Relaxed structures: GeO2

The amount of In in GeO2 was varied, by putting it in place of one Ge atom in cells of 27 and 18 atoms. In each cell the atoms and the lattice relaxed.

In substituting for Ge in GeO2 (P3221), 11.1% In, spin-polarized, relaxed in PBE (GPAW):
27
Lattice="5.1876 0.1321 5.7831 -2.5302 4.4015 5.8273 -2.7359 -4.496 5.8094" pbc="T T T"
Ge 2.359 0.096 3.795
O -1.2 -2.802 4.256
O 1.235 1.413 4.263
O 3.234 -0.357 5.296
O -2.045 -0.516 5.553
Ge -1.149 -2.036 5.871
O -2.147 2.627 6.326
O 0.519 -1.659 6.391
O -1.909 -3.01 7.122
O 0.499 1.779 7.103
Ge -1.163 2.042 7.694
Ge 1.371 -2.375 7.791
O -1.692 0.452 8.312
O 3.365 0.228 8.465
O -4.034 -1.12 9.134
O -1.226 3.183 9.064
O 1.17 -1.337 9.241
Ge -2.871 0.117 9.614
Ge 2.264 -0.036 9.816
O 1.247 1.386 10.204
O -2.031 -0.416 11.104
Ge -1.367 -2.019 11.514
Ge 1.35 2.458 11.632
O 0.322 -1.754 11.961
O 0.506 1.747 13.04
In 1.386 -2.522 13.564
O -1.751 0.425 14.14

In substituting for Ge in GeO2 (P3221), 16.7% In, spin-polarized, relaxed in PBE (GPAW):
18
Lattice="5.149 0.048 0.0117 -2.5329 4.3872 0 0.0268 0.0155 11.9885" pbc="T T T"
O 3.126 2.834 0.335
O 0.769 1.655 1.266
In -1.134 1.975 1.998
O 3.34 0.214 2.742
O -1.392 3.15 3.672
Ge -0.222 4.384 4.177
O 1.342 1.445 4.601
O 0.743 4.019 5.642
Ge 1.436 2.437 6.082
O 3.112 2.703 6.619
O 0.544 1.701 7.443
Ge -1.126 1.991 7.992
O 3.44 0.448 8.553
O -1.245 3.112 9.378
Ge 2.356 0.044 9.914
O 1.333 1.435 10.355
O 0.73 4.016 11.395
Ge 1.499 2.453 11.819
